Relaxed structures: TiPtS4

In TiPtS4, one S atom in 16 (next to 3 Ti) was replaced by N or Cl. All runs used one cell of 24 atoms, in which the atoms and the lattice relaxed.

TiPtS4 (P-3m1), relaxed in r2SCAN+D3(BJ) (VASP):
{"group": "P-3m1", "cell": {"a": 3.48, "c": 10.942}, "sites": [["Pt", "1b", 0, 0, 0.5], ["S", "2d", "1/3", "2/3", 0.1257], ["S", "2d", "1/3", "2/3", 0.6154], ["Ti", "1a", 0, 0, 0]]}

N substituting for S (next to 3 Ti) in TiPtS4 (P-3m1), 1 in 16, relaxed in r2SCAN+D3(BJ) (VASP):
{"group": "P3m1", "cell": {"a": 6.948, "c": 10.5}, "sites": [["N", "1a", 0, 0, 0.0732], ["Pt", "1b", "1/3", "2/3", 0.5017], ["Pt", "3d", 0.3332, 0.1666, 0.503], ["S", "1a", 0, 0, 0.6228], ["S", "1c", "2/3", "1/3", 0.3829], ["S", "1c", "2/3", "1/3", 0.8801], ["S", "3d", 0.0002, 0.5001, 0.6226], ["S", "3d", 0.1657, 0.3313, 0.3813], ["S", "3d", 0.1704, 0.3408, 0.868], ["S", "3d", 0.5007, 0.0014, 0.1305], ["Ti", "1b", "1/3", "2/3", 0.0064], ["Ti", "3d", 0.3004, 0.1502, 0.0055]]}

N substituting for S (next to 3 Ti) in TiPtS4 (P-3m1), 1 in 16, relaxed in rev-vdW-DF2 (VASP):
{"group": "P3m1", "cell": {"a": 6.97, "c": 10.412}, "sites": [["N", "1a", 0, 0, 0.074], ["Pt", "1b", "1/3", "2/3", 0.5022], ["Pt", "3d", 0.3331, 0.1666, 0.5037], ["S", "1a", 0, 0, 0.6256], ["S", "1c", "2/3", "1/3", 0.3812], ["S", "1c", "2/3", "1/3", 0.8773], ["S", "3d", 0.0001, 0.5001, 0.6255], ["S", "3d", 0.1656, 0.3312, 0.3794], ["S", "3d", 0.1704, 0.3408, 0.8655], ["S", "3d", 0.5009, 0.0019, 0.1317], ["Ti", "1b", "1/3", "2/3", 0.0065], ["Ti", "3d", 0.2996, 0.1498, 0.0053]]}

Cl substituting for S (next to 3 Ti) in TiPtS4 (P-3m1), 1 in 16, relaxed in r2SCAN+D3(BJ) (VASP):
{"group": "P3m1", "cell": {"a": 6.96, "c": 11.033}, "sites": [["Cl", "1a", 0, 0, 0.1298], ["Pt", "1b", "1/3", "2/3", 0.5017], ["Pt", "3d", 0.3334, 0.1667, 0.5017], ["S", "1a", 0, 0, 0.6163], ["S", "1c", "2/3", "1/3", 0.3869], ["S", "1c", "2/3", "1/3", 0.8688], ["S", "3d", 0.0001, 0.5001, 0.6161], ["S", "3d", 0.1649, 0.3299, 0.8751], ["S", "3d", 0.1667, 0.3334, 0.3872], ["S", "3d", 0.5008, 0.0017, 0.1235], ["Ti", "1b", "1/3", "2/3", 0.9954], ["Ti", "3d", 0.3466, 0.1733, 0.9968]]}

Cl substituting for S (next to 3 Ti) in TiPtS4 (P-3m1), 1 in 16, relaxed in rev-vdW-DF2 (VASP):
{"group": "P3m1", "cell": {"a": 6.98, "c": 10.921}, "sites": [["Cl", "1a", 0, 0, 0.131], ["Pt", "1b", "1/3", "2/3", 0.5022], ["Pt", "3d", 0.3334, 0.1667, 0.5021], ["S", "1a", 0, 0, 0.619], ["S", "1c", "2/3", "1/3", 0.3848], ["S", "1c", "2/3", "1/3", 0.8661], ["S", "3d", 0.0001, 0.5, 0.6188], ["S", "3d", 0.1649, 0.3297, 0.8726], ["S", "3d", 0.1668, 0.3336, 0.3853], ["S", "3d", 0.5008, 0.0016, 0.1253], ["Ti", "1b", "1/3", "2/3", 0.9945], ["Ti", "3d", 0.3475, 0.1737, 0.9967]]}
